Relaxed structures: TiPt12Sn3

In TiPt12Sn3, one Sn atom in 6 (site 1 of 2) was replaced by Zn, Ga or In. All runs used one cell of 32 atoms, in which the atoms and the lattice relaxed.

TiPt12Sn3 (P4/mmm), relaxed in r2SCAN:
{"group": "P4/mmm", "cell": {"a": 3.993, "c": 16.056}, "sites": [["Pt", "1c", 0.5, 0.5, 0], ["Pt", "1d", 0.5, 0.5, 0.5], ["Pt", "2h", 0.5, 0.5, 0.2461], ["Pt", "4i", 0, 0.5, 0.1173], ["Pt", "4i", 0, 0.5, 0.3733], ["Sn", "1b", 0, 0, 0.5], ["Sn", "2g", 0, 0, 0.2471], ["Ti", "1a", 0, 0, 0]]}

TiPt12Sn3 (P4/mmm), relaxed in PBEsol:
{"group": "P4/mmm", "cell": {"a": 3.973, "c": 15.98}, "sites": [["Pt", "1c", 0.5, 0.5, 0], ["Pt", "1d", 0.5, 0.5, 0.5], ["Pt", "2h", 0.5, 0.5, 0.246], ["Pt", "4i", 0, 0.5, 0.1173], ["Pt", "4i", 0, 0.5, 0.3732], ["Sn", "1b", 0, 0, 0.5], ["Sn", "2g", 0, 0, 0.247], ["Ti", "1a", 0, 0, 0]]}

Zn substituting for Sn (site 1 of 2) in TiPt12Sn3 (P4/mmm), 1 in 6, relaxed in r2SCAN:
{"group": "I4/mmm", "cell": {"a": 5.631, "c": 31.898}, "sites": [["Pt", "4c", 0, 0.5, 0], ["Pt", "4d", 0, 0.5, 0.25], ["Pt", "8g", 0, 0.5, 0.1267], ["Pt", "16m", 0.247, 0.247, 0.0619], ["Pt", "16m", 0.2493, 0.2493, 0.309], ["Sn", "2b", 0, 0, 0.5], ["Sn", "4e", 0, 0, 0.1251], ["Sn", "4e", 0, 0, 0.3767], ["Ti", "4e", 0, 0, 0.2495], ["Zn", "2a", 0, 0, 0]]}

Zn substituting for Sn (site 1 of 2) in TiPt12Sn3 (P4/mmm), 1 in 6, relaxed in PBEsol:
{"group": "I4/mmm", "cell": {"a": 5.602, "c": 31.748}, "sites": [["Pt", "4c", 0, 0.5, 0], ["Pt", "4d", 0, 0.5, 0.25], ["Pt", "8g", 0, 0.5, 0.1267], ["Pt", "16m", 0.2469, 0.2469, 0.0618], ["Pt", "16m", 0.2493, 0.2493, 0.309], ["Sn", "2b", 0, 0, 0.5], ["Sn", "4e", 0, 0, 0.1253], ["Sn", "4e", 0, 0, 0.3766], ["Ti", "4e", 0, 0, 0.2496], ["Zn", "2a", 0, 0, 0]]}

Ga substituting for Sn (site 1 of 2) in TiPt12Sn3 (P4/mmm), 1 in 6, relaxed in r2SCAN:
{"group": "I4/mmm", "cell": {"a": 5.632, "c": 31.936}, "sites": [["Ga", "2a", 0, 0, 0], ["Pt", "4c", 0, 0.5, 0], ["Pt", "4d", 0, 0.5, 0.25], ["Pt", "8g", 0, 0.5, 0.1264], ["Pt", "16m", 0.2472, 0.2472, 0.0619], ["Pt", "16m", 0.2495, 0.2495, 0.309], ["Sn", "2b", 0, 0, 0.5], ["Sn", "4e", 0, 0, 0.1257], ["Sn", "4e", 0, 0, 0.3758], ["Ti", "4e", 0, 0, 0.2497]]}

Ga substituting for Sn (site 1 of 2) in TiPt12Sn3 (P4/mmm), 1 in 6, relaxed in PBEsol:
{"group": "I4/mmm", "cell": {"a": 5.603, "c": 31.795}, "sites": [["Ga", "2a", 0, 0, 0], ["Pt", "4c", 0, 0.5, 0], ["Pt", "4d", 0, 0.5, 0.25], ["Pt", "8g", 0, 0.5, 0.1264], ["Pt", "16m", 0.2472, 0.2472, 0.062], ["Pt", "16m", 0.2495, 0.2495, 0.309], ["Sn", "2b", 0, 0, 0.5], ["Sn", "4e", 0, 0, 0.1258], ["Sn", "4e", 0, 0, 0.3756], ["Ti", "4e", 0, 0, 0.2497]]}

In substituting for Sn (site 1 of 2) in TiPt12Sn3 (P4/mmm), 1 in 6, relaxed in r2SCAN:
{"group": "I4/mmm", "cell": {"a": 5.648, "c": 32.052}, "sites": [["In", "2a", 0, 0, 0], ["Pt", "4c", 0, 0.5, 0], ["Pt", "4d", 0, 0.5, 0.25], ["Pt", "8g", 0, 0.5, 0.1274], ["Pt", "16m", 0.2498, 0.2498, 0.3085], ["Pt", "16m", 0.2498, 0.2498, 0.0635], ["Sn", "2b", 0, 0, 0.5], ["Sn", "4e", 0, 0, 0.1259], ["Sn", "4e", 0, 0, 0.3744], ["Ti", "4e", 0, 0, 0.2498]]}

In substituting for Sn (site 1 of 2) in TiPt12Sn3 (P4/mmm), 1 in 6, relaxed in PBEsol:
{"group": "I4/mmm", "cell": {"a": 5.618, "c": 31.909}, "sites": [["In", "2a", 0, 0, 0], ["Pt", "4c", 0, 0.5, 0], ["Pt", "4d", 0, 0.5, 0.25], ["Pt", "8g", 0, 0.5, 0.1274], ["Pt", "16m", 0.2498, 0.2498, 0.3086], ["Pt", "16m", 0.2498, 0.2498, 0.0635], ["Sn", "2b", 0, 0, 0.5], ["Sn", "4e", 0, 0, 0.126], ["Sn", "4e", 0, 0, 0.3743], ["Ti", "4e", 0, 0, 0.2499]]}
